Os2Sb2TeS (P-1)

Os2Sb2TeS was modelled from OsSbTe (P21/c) by replacing 50% of the Te by S in an ordered pattern.

VASP relaxed the cell in HSE06, with PBE PAW potentials (S, Sb_GW, Te_GW, Os), a 450 eV cutoff, Gaussian smearing of 0.02 eV, 25% exact exchange screened at 0.2 1/Å, and energies, forces and stresses corrected to twice the k-points along each axis by r2SCAN's change. A copy was also relaxed with r2SCAN (VASP) and the machine-learned potential PET-MAD-S 1.6.

Computing times, on virtual CPUs of a shared Intel Xeon server
Method | k-points | One run
HSE06 (VASP) | 3×3×3 | 14 min on 16 CPUs
r2SCAN (VASP) | 5×4×4 | 2.7 min on 4 CPUs
MS-PBEl (VASP) | 5×4×4 | 4.5 min on 2 CPUs
B3LYP (VASP) | 3×2×3 | 5.5 min on 12 CPUs
PET-MAD-S 1.6 | n/a | under 1 s on 1 CPU
One run is the wall time to compute the 12-atom cell from scratch, at fixed geometry with those k-points, plus any analysis of its bands, orbitals and charges, which differs between methods. Semilocal runs correct the energies, forces and stresses of HSE06 (VASP) for a coarse k-mesh, and a single run's time leaves them out.

Spin-orbit coupling is left out of the properties listed below, though the crystal holds Os, Sb and Te. The formation energy's elemental references include the S8 molecule. The HSE06 k-mesh is coarse, which can put its gap about 0.05 eV off.

Triclinic, P-1 (No. 2), with a = 6.348 Å, b = 6.419 Å, c = 6.465 Å, α = 67.2°, β = 87.9°, γ = 88.1°
Sb 2i (0.369, 0.651, 0.124), 2i (0.144, 0.635, 0.614)
Te 2i (0.135, 0.157, 0.184)
S 2i (0.369, 0.144, 0.679)
Os 2i (0.500, 0.210, 0.308), 2i (0.013, 0.216, 0.791)

Band gap (eV): HSE06 gives 1.31, r2SCAN gives 0.78
Formation energy (eV/atom): HSE06 gives −0.270, r2SCAN gives −0.194, PET-MAD-S 1.6 gives −0.186
Volume per atom (Å³): HSE06 gives 20.21, r2SCAN gives 20.67, PET-MAD-S 1.6 gives 20.76
Bulk modulus (GPa): PET-MAD-S 1.6 gives 131
Harmonic-mean electron mass (m_e): r2SCAN gives 0.513

In HSE06 the gap is indirect. The hybrid B3LYP in the program VASP disagrees on the band gap, giving 1.73 eV.

At 0 K, PET-MAD-S 1.6 finds no imaginary vibration at the zone centre. Its HSE06 energy of mixing from OsSbTe and OsSbS in the P21/c structure is +63 meV/atom.